MgScZnSn (F-43m)

MgScZnSn was derived from MgScPdSn (F-43m) by replacing Pd by Zn.

r2SCAN: meta-GGA DFT (our DFT code), gave the structure
HSE06: hybrid DFT (our DFT code), relaxed for itself

Computing times, on virtual CPUs of a shared AMD EPYC server
Method | k-points | One run
r2SCAN (our DFT code) | 9×9×9 | 22 s on 1 CPU
r2SCAN+rVV10 (VASP) | 9×9×9 | not given
HSE06 (our DFT code) | 7×7×7 | 55 s on 2 CPUs
HISS (our DFT code) | 7×7×7 | 55 s on 2 CPUs
One run is the wall time to compute the 4-atom cell from scratch, at fixed geometry with those k-points, plus any analysis of its bands, orbitals and charges, which differs between methods.

A machine-learned potential finds that this structure, once disturbed, distorts and gains at least 52 meV per atom. The plasma energy is the unscreened one, from the bands' slopes on the Fermi surface, which was sampled on a fine grid of its own, and not on the k-mesh. It is not the plasmon's energy, which is shifted by transitions between bands. Among metals that have been measured, Drude fits to optical data mostly come within 10% of such values for simple and noble metals. They are up to about 40% lower for transition metals and their compounds, and lower still for strongly correlated ones. The product ρλ of resistivity and mean free path follows from the Fermi surface alone, which was sampled on a fine grid of its own, and not on the k-mesh. It assumes one mean free path λ for all electrons, and gives neither ρ nor λ by itself. The smaller it is, the less resistivity a thin film's or wire's surfaces add. As a guide to real films it is rough: among metals that have been measured, fits to resistivity against thickness match it for some, and are larger for most, at times tenfold. HSE06 tends to make a metal's bands too wide and its moments too large, so a GGA is often nearer to measurement.

The crystal is cubic (F-43m). Its primitive cell in fractional coordinates:
a, b, c = 4.863, 4.863, 4.863 Å; α, β, γ = 60°, 60°, 60°
Mg 0.5 0.5 0.5
Sc 0 0 0
Zn 0.75 0.75 0.75
Sn 0.25 0.25 0.25

Formation energy (eV/atom): r2SCAN gives −0.248, HSE06 gives −0.236
Volume per atom (Å³): r2SCAN gives 20.33, HSE06 gives 20.61
Drude plasma energy (mean over directions), in eV: r2SCAN gives 5.84
Resistivity times mean free path, ρλ (mean over directions), in 10⁻¹⁶ Ω m²: r2SCAN gives 10.0

It has no band gap in r2SCAN. It has none in HSE06 or HISS either.

At 0 K, r2SCAN finds no imaginary vibration at the zone centre, though PBEsol in our DFT code finds it unstable against strain.